Relaxed structures: Sc2Pd2Ge

In Sc2Pd2Ge, one Pd atom in 12 was replaced by Cu or Au. All runs used one cell of 30 atoms, in which the atoms and the lattice relaxed.

Sc2Pd2Ge (C2/c), relaxed in HSE06:
{"group": "C2/c", "cell": {"a": 9.172, "b": 5.819, "c": 7.07, "beta": 110.31}, "sites": [["Ge", "4e", 0, 0.2672, 0.25], ["Pd", "8f", 0.1144, 0.3731, 0.9634], ["Sc", "8f", 0.165, 0.1108, 0.6583]]}

Cu substituting for Pd in Sc2Pd2Ge (C2/c), 1 in 12, relaxed in r2SCAN:
30
Lattice="-2.4319 -0.0043 6.6299 9.1122 0.0392 -0.0507 4.5924 8.7544 -0.0179" pbc="T T T"
Pd 7.999 2.198 0.22
Pd 3.458 5.096 0.235
Pd 8.043 8 0.267
Sc 1.141 0.636 1.048
Sc 5.691 3.57 1.016
Sc 10.277 6.494 0.972
Ge 8.521 4.318 1.612
Ge 3.969 7.219 1.638
Ge 3.988 1.356 1.655
Sc 6.764 0.683 2.241
Sc 2.228 3.544 2.249
Sc 6.754 6.464 2.226
Pd 9.047 2.196 3.019
Pd 4.444 5.109 3.038
Cu 9.024 8.033 3.013
Pd 2.276 0.747 3.543
Pd 6.779 3.694 3.519
Pd 11.268 6.691 3.475
Sc 4.485 2.311 4.338
Sc 9.042 5.221 4.304
Sc 4.519 8.121 4.338
Ge 7.3 1.579 4.931
Ge 2.737 4.493 4.938
Ge 7.336 7.403 4.895
Sc 5.575 5.216 5.541
Sc 10.137 8.154 5.528
Sc 1.027 2.275 5.567
Pd 3.263 0.758 6.345
Pd 7.826 3.699 6.323
Pd 3.287 6.6 6.335

Cu substituting for Pd in Sc2Pd2Ge (C2/c), 1 in 12, relaxed in PBEsol:
30
Lattice="-2.4036 -0.0051 6.5892 9.06 0.0373 -0.0307 4.5647 8.6439 -0.0093" pbc="T T T"
Pd 7.951 2.17 0.228
Pd 3.434 5.031 0.233
Pd 7.991 7.9 0.264
Sc 1.13 0.637 1.037
Sc 5.654 3.533 1.014
Sc 10.216 6.42 0.982
Ge 8.477 4.259 1.621
Ge 3.949 7.124 1.636
Ge 3.967 1.333 1.653
Sc 6.733 0.681 2.25
Sc 2.226 3.506 2.248
Sc 6.727 6.395 2.238
Pd 9.003 2.166 3.03
Pd 4.431 5.043 3.037
Cu 8.986 7.926 3.024
Pd 2.266 0.737 3.524
Pd 6.746 3.647 3.506
Pd 11.218 6.599 3.474
Sc 4.462 2.275 4.317
Sc 8.994 5.146 4.292
Sc 4.494 8.008 4.315
Ge 7.266 1.562 4.918
Ge 2.731 4.441 4.917
Ge 7.302 7.311 4.889
Sc 1.036 2.237 5.548
Sc 5.559 5.14 5.531
Sc 10.094 8.041 5.523
Pd 3.26 0.748 6.325
Pd 7.796 3.651 6.312
Pd 3.281 6.516 6.32

Cu substituting for Pd in Sc2Pd2Ge (C2/c), 1 in 12, relaxed in HSE06:
30
Lattice="-2.4443 -0.0077 6.6445 9.1401 0.0395 -0.0577 4.6067 8.7433 -0.0257" pbc="T T T"
Pd 8.025 2.196 0.205
Pd 3.471 5.089 0.224
Pd 8.068 7.99 0.251
Sc 5.712 3.568 1.01
Sc 10.32 6.483 0.956
Sc 1.148 0.638 1.05
Ge 4 1.357 1.649
Ge 8.543 4.309 1.606
Ge 3.978 7.201 1.637
Sc 6.788 0.69 2.234
Sc 2.227 3.543 2.25
Sc 6.757 6.452 2.222
Pd 9.072 2.194 3.023
Pd 4.455 5.099 3.047
Cu 9.053 8.022 3.012
Pd 2.282 0.747 3.539
Pd 6.798 3.687 3.514
Pd 11.303 6.678 3.465
Sc 4.497 2.307 4.343
Sc 9.07 5.202 4.307
Sc 4.534 8.107 4.341
Ge 7.319 1.581 4.933
Ge 2.74 4.492 4.944
Ge 7.349 7.396 4.898
Sc 5.58 5.201 5.547
Sc 10.164 8.137 5.534
Sc 1.023 2.266 5.574
Pd 7.844 3.691 6.335
Pd 3.29 6.59 6.349
Pd 3.269 0.752 6.359

Au substituting for Pd in Sc2Pd2Ge (C2/c), 1 in 12, relaxed in r2SCAN:
30
Lattice="-2.4397 -0.008 6.6423 9.1826 0.0117 -0.0361 4.6023 8.7406 -0.0245" pbc="T T T"
Pd 8.053 2.183 0.206
Pd 3.466 5.081 0.229
Pd 8.047 8.003 0.236
Sc 1.142 0.644 1.041
Sc 5.741 3.559 1.015
Sc 10.364 6.45 0.966
Ge 3.973 1.411 1.614
Ge 8.576 4.292 1.622
Ge 3.985 7.195 1.651
Sc 6.86 0.679 2.218
Sc 6.787 6.446 2.238
Sc 2.226 3.555 2.259
Pd 9.112 2.178 3.027
Pd 4.508 5.069 3.049
Au 9.149 7.986 3.016
Pd 6.831 3.659 3.533
Pd 2.244 0.743 3.558
Pd 2.252 6.557 3.561
Sc 4.516 2.278 4.338
Sc 9.096 5.189 4.33
Sc 4.515 8.098 4.354
Ge 7.355 1.551 4.943
Ge 2.757 4.454 4.958
Ge 7.321 7.37 4.961
Sc 1.014 2.268 5.566
Sc 5.599 5.179 5.561
Sc 10.215 8.109 5.592
Pd 7.887 3.667 6.348
Pd 3.292 0.747 6.368
Pd 3.297 6.566 6.369

Au substituting for Pd in Sc2Pd2Ge (C2/c), 1 in 12, relaxed in PBEsol:
30
Lattice="-2.4128 -0.0091 6.602 9.1278 0.0108 -0.0188 4.574 8.6329 -0.0176" pbc="T T T"
Pd 8.003 2.155 0.211
Pd 3.446 5.014 0.227
Pd 7.999 7.902 0.241
Sc 1.13 0.642 1.029
Sc 5.703 3.522 1.013
Sc 10.298 6.378 0.972
Ge 3.95 1.39 1.611
Ge 8.528 4.234 1.629
Ge 3.965 7.098 1.647
Sc 6.829 0.674 2.225
Sc 6.756 6.375 2.247
Sc 2.222 3.519 2.259
Pd 9.064 2.148 3.036
Pd 4.488 5.004 3.049
Au 9.098 7.888 3.023
Pd 2.235 0.733 3.533
Pd 6.796 3.614 3.518
Pd 2.244 6.479 3.537
Sc 4.491 2.242 4.315
Sc 9.044 5.117 4.316
Sc 4.49 7.989 4.33
Ge 7.32 1.535 4.928
Ge 2.751 4.404 4.937
Ge 7.284 7.282 4.947
Sc 1.024 2.231 5.545
Sc 5.582 5.106 5.548
Sc 10.168 7.999 5.583
Pd 3.285 0.738 6.346
Pd 7.852 3.62 6.336
Pd 3.29 6.485 6.347

Au substituting for Pd in Sc2Pd2Ge (C2/c), 1 in 12, relaxed in HSE06:
30
Lattice="-2.4482 -0.0087 6.6536 9.2075 0.0147 -0.0388 4.6176 8.7282 -0.0256" pbc="T T T"
Pd 8.077 2.181 0.198
Pd 3.478 5.073 0.222
Pd 8.074 7.991 0.231
Sc 1.151 0.646 1.043
Sc 5.76 3.559 1.015
Sc 10.398 6.445 0.963
Ge 3.985 1.404 1.615
Ge 8.598 4.281 1.622
Ge 3.997 7.177 1.651
Sc 6.876 0.684 2.22
Sc 6.799 6.437 2.239
Sc 2.228 3.553 2.263
Pd 9.136 2.177 3.037
Au 9.171 7.981 3.023
Pd 4.517 5.064 3.061
Pd 6.849 3.654 3.53
Pd 2.253 0.742 3.555
Pd 2.253 6.552 3.558
Sc 4.53 2.275 4.345
Sc 9.123 5.176 4.335
Sc 4.534 8.083 4.36
Ge 7.375 1.558 4.949
Ge 2.763 4.458 4.964
Ge 7.346 7.368 4.963
Sc 1.013 2.261 5.575
Sc 5.612 5.171 5.567
Sc 10.243 8.098 5.6
Pd 3.3 0.745 6.384
Pd 7.906 3.663 6.365
Pd 3.306 6.557 6.383
